Relaxed structures: GeSiC

Films of GeSiC with (010) faces were cut to different thicknesses. Each has the bulk's composition, and bare surfaces. Indices refer to the conventional cell of the ordered crystal (Cm). The in-plane lattice was held at the bulk's, and all atoms relaxed.

GeSiC (Cm), relaxed in r2SCAN:
{"group": "Cm", "cell": {"a": 11.355, "b": 3.365, "c": 4.927, "beta": 115.19}, "sites": [["C", "2a", 0.0192, 0.5, 0.7259], ["C", "2a", 0.142, 0.5, 0.6617], ["Ge", "2a", 0.0092, 0, 0.9556], ["Ge", "2a", 0.3145, 0.5, 0.0398], ["Si", "2a", 0.1639, 0, 0.4739], ["Si", "2a", 0.3511, 0, 0.3931]]}

GeSiC (Cm), relaxed in PBEsol:
{"group": "Cm", "cell": {"a": 11.348, "b": 3.304, "c": 4.973, "beta": 115.24}, "sites": [["C", "2a", 0.0201, 0.5, 0.7255], ["C", "2a", 0.1406, 0.5, 0.6606], ["Ge", "2a", 0.0108, 0, 0.9556], ["Ge", "2a", 0.3137, 0.5, 0.033], ["Si", "2a", 0.1631, 0, 0.4753], ["Si", "2a", 0.3517, 0, 0.4001]]}

The (010) surface of GeSiC (Cm), 5.0 Å film, relaxed in r2SCAN:
18
Lattice="10.2762 0.0213 0 -0.0558 4.927 0 0 0 16.3051" pbc="T T F"
Ge 5.308 2.972 6.343
Si 6.682 0.834 6.457
Ge 3.255 1.525 6.586
C 0.227 1.567 6.715
C 1.397 2.249 6.732
Si 8.719 1.99 6.885
Ge 0.104 0.124 8.153
Si 1.733 3.406 8.153
C 5.31 3.926 8.153
Ge 8.21 3.939 8.153
Si 3.617 4.702 8.153
C 6.434 4.899 8.153
Si 8.719 1.99 9.42
C 0.227 1.567 9.59
C 1.397 2.249 9.573
Ge 3.255 1.525 9.719
Si 6.682 0.834 9.848
Ge 5.308 2.972 9.962

The (010) surface of GeSiC (Cm), 5.0 Å film, relaxed in PBEsol:
18
Lattice="10.2656 0.0011 0 -0.0655 4.9729 0 0 0 16.3051" pbc="T T F"
Ge 5.339 3.017 6.342
Si 6.646 0.812 6.449
C 0.213 1.58 6.728
Ge 3.275 1.583 6.679
C 1.39 2.245 6.738
Si 8.683 1.972 6.904
Ge 0.11 0.123 8.153
Si 1.715 3.421 8.153
C 5.312 3.947 8.153
Ge 8.175 3.973 8.153
Si 3.609 4.698 8.153
C 6.406 4.941 8.153
Si 8.683 1.972 9.401
C 0.213 1.58 9.577
Ge 3.275 1.583 9.626
C 1.39 2.245 9.567
Si 6.646 0.812 9.857
Ge 5.339 3.017 9.963

The (010) surface of GeSiC (Cm), 6.6 Å film, relaxed in r2SCAN:
24
Lattice="10.2762 0.0213 0 -0.0558 4.927 0 0 0 17.9577" pbc="T T F"
Ge 5.333 2.995 6.396
Ge 3.227 1.526 6.456
Si 8.723 2.1 6.452
Si 6.7 0.855 6.603
C 0.183 1.577 6.687
C 1.411 2.208 6.706
Ge 0.049 0.197 8.083
Si 1.698 3.414 8.072
Ge 8.262 3.812 8.057
Si 3.61 4.71 8.059
C 5.309 3.92 8.275
C 6.517 4.819 8.277
C 0.198 1.446 9.682
C 1.406 2.345 9.68
Si 6.864 0.961 9.885
Ge 3.152 1.337 9.901
Si 8.776 2.257 9.899
Ge 5.159 2.671 9.875
C 5.293 4.051 11.27
C 6.521 4.682 11.252
Si 1.534 3.308 11.355
Ge 8.337 4 11.501
Si 3.557 4.553 11.505
Ge 0.222 0.521 11.562

The (010) surface of GeSiC (Cm), 6.6 Å film, relaxed in PBEsol:
24
Lattice="10.2656 0.0011 0 -0.0655 4.9729 0 0 0 17.9577" pbc="T T F"
Ge 5.365 3.02 6.408
Ge 3.238 1.586 6.549
Si 6.658 0.777 6.558
C 0.182 1.591 6.681
Si 8.686 2.027 6.656
C 1.406 2.239 6.708
Ge 0.056 0.219 8.091
Si 1.682 3.444 8.076
Ge 8.235 3.881 8.106
Si 3.603 4.722 8.062
C 5.311 3.948 8.275
C 6.482 4.873 8.288
C 0.211 1.462 9.683
C 1.381 2.386 9.669
Si 6.847 0.958 9.882
Ge 3.135 1.394 9.852
Si 8.769 2.236 9.895
Ge 5.156 2.706 9.867
C 6.506 4.726 11.25
C 5.282 4.078 11.276
Si 3.52 4.513 11.302
Si 1.492 3.263 11.399
Ge 8.338 4.073 11.409
Ge 0.264 0.533 11.55

The (010) surface of GeSiC (Cm), 8.3 Å film, relaxed in PBEsol:
30
Lattice="10.2656 0.0011 0 -0.0655 4.9729 0 0 0 19.6102" pbc="T T F"
Ge 5.347 3.016 6.357
Si 6.658 0.81 6.526
Ge 3.236 1.612 6.666
C 0.188 1.565 6.822
C 1.39 2.253 6.834
Si 8.679 2.007 6.858
Si 3.6 4.676 8.016
Ge 8.233 3.963 8.054
Ge 0.112 0.192 8.203
Si 1.674 3.431 8.208
C 5.302 3.944 8.235
C 6.466 4.89 8.255
Si 6.801 0.969 9.805
Ge 3.2 1.356 9.805
C 0.212 1.466 9.805
Si 8.733 2.246 9.805
C 1.422 2.352 9.805
Ge 5.179 2.742 9.805
Ge 0.112 0.192 11.408
Si 1.674 3.431 11.402
C 5.302 3.944 11.376
C 6.466 4.89 11.356
Ge 8.233 3.963 11.556
Si 3.6 4.676 11.595
C 0.188 1.565 12.788
Si 8.679 2.007 12.753
C 1.39 2.253 12.776
Ge 3.236 1.612 12.944
Si 6.658 0.81 13.084
Ge 5.347 3.016 13.253

The (010) surface of GeSiC (Cm), 8.3 Å film, relaxed in r2SCAN (second run) (doubtful: the cells may differ in a second way, such as a distortion that only some of them made, so their differences needn't come from the stated change):
30
Lattice="10.2763 0.0209 0 -0.056 4.9278 0 0 0 19.6102" pbc="T T F"
Si 8.814 2.173 6.033
Ge 5.236 3.019 6.287
Ge 3.229 1.478 6.502
Si 6.843 1.221 6.845
C 0.152 1.58 6.766
C 1.399 2.138 6.834
Ge 8.228 3.666 7.906
Ge 0.009 0.15 8.13
Si 3.581 4.665 8.054
Si 1.661 3.382 8.202
C 5.297 3.942 8.209
C 6.54 4.805 8.192
Si 6.877 0.902 9.805
C 0.165 1.413 9.805
Ge 3.214 1.364 9.805
C 1.415 2.298 9.805
Si 8.734 2.269 9.805
Ge 5.218 2.725 9.805
Si 1.661 3.382 11.408
C 5.297 3.942 11.401
C 6.54 4.805 11.418
Ge 0.009 0.15 11.48
Si 3.581 4.665 11.557
Ge 8.228 3.666 11.704
Si 6.843 1.221 12.765
C 0.152 1.58 12.844
C 1.399 2.138 12.776
Ge 3.229 1.478 13.109
Ge 5.236 3.019 13.323
Si 8.814 2.173 13.577

The (010) surface of GeSiC (Cm), 9.9 Å film, relaxed in r2SCAN (doubtful: the cells may differ in a second way, such as a distortion that only some of them made, so their differences needn't come from the stated change):
36
Lattice="10.2762 0.0213 0 -0.0558 4.927 0 0 0 21.2628" pbc="T T F"
Si 8.808 2.2 6.136
Ge 5.283 2.99 6.317
Ge 3.24 1.503 6.667
C 0.175 1.596 6.77
Si 6.842 1.177 6.879
C 1.407 2.206 6.859
Ge 8.24 3.721 7.979
Si 3.609 4.578 7.987
Ge 0.002 0.18 8.104
Si 1.621 3.438 8.196
C 5.322 3.915 8.26
C 6.545 4.813 8.269
Ge 3.199 1.357 9.678
C 0.15 1.423 9.778
C 1.402 2.317 9.781
Si 8.709 2.253 9.816
Ge 5.202 2.699 9.834
Si 6.828 0.904 9.89
Ge 0.092 0.225 11.428
Si 1.662 3.357 11.373
Si 3.543 4.706 11.447
C 5.26 3.897 11.485
C 6.512 4.791 11.482
Ge 8.309 3.831 11.585
C 0.212 1.44 13.002
C 1.434 2.339 12.993
Si 6.787 0.985 13.067
Ge 5.112 2.654 13.159
Ge 3.129 1.247 13.284
Si 8.775 2.125 13.276
Si 1.676 3.63 14.384
C 6.517 4.68 14.403
C 5.285 4.071 14.493
Ge 8.351 3.977 14.596
Ge 0.173 0.516 14.946
Si 3.642 4.653 15.127

The (010) surface of GeSiC (Cm), 9.9 Å film, relaxed in PBEsol:
36
Lattice="10.2656 0.0011 0 -0.0655 4.9729 0 0 0 21.2628" pbc="T T F"
Ge 5.357 3.021 6.416
Si 6.645 0.811 6.587
Ge 3.213 1.615 6.57
Si 8.695 2.012 6.676
C 0.182 1.569 6.761
C 1.394 2.257 6.808
Ge 8.238 3.923 7.988
Si 3.597 4.706 7.994
Ge 0.093 0.215 8.164
Si 1.674 3.431 8.188
C 5.3 3.947 8.279
C 6.475 4.877 8.3
Si 8.726 2.257 9.718
Ge 3.205 1.359 9.759
C 0.196 1.468 9.794
C 1.429 2.364 9.807
Si 6.82 0.943 9.866
Ge 5.182 2.745 9.851
Ge 0.082 0.258 11.412
Si 1.654 3.429 11.397
Ge 8.305 3.846 11.504
C 5.296 3.955 11.469
Si 3.56 4.743 11.545
C 6.529 4.851 11.456
C 0.2 1.46 12.984
C 1.375 2.39 12.963
Si 6.84 0.945 13.075
Ge 5.193 2.702 13.099
Ge 3.138 1.436 13.275
Si 8.762 2.22 13.269
C 5.282 4.056 14.502
C 6.494 4.744 14.455
Si 3.53 4.498 14.586
Si 1.479 3.297 14.676
Ge 8.313 4.102 14.693
Ge 0.257 0.534 14.846
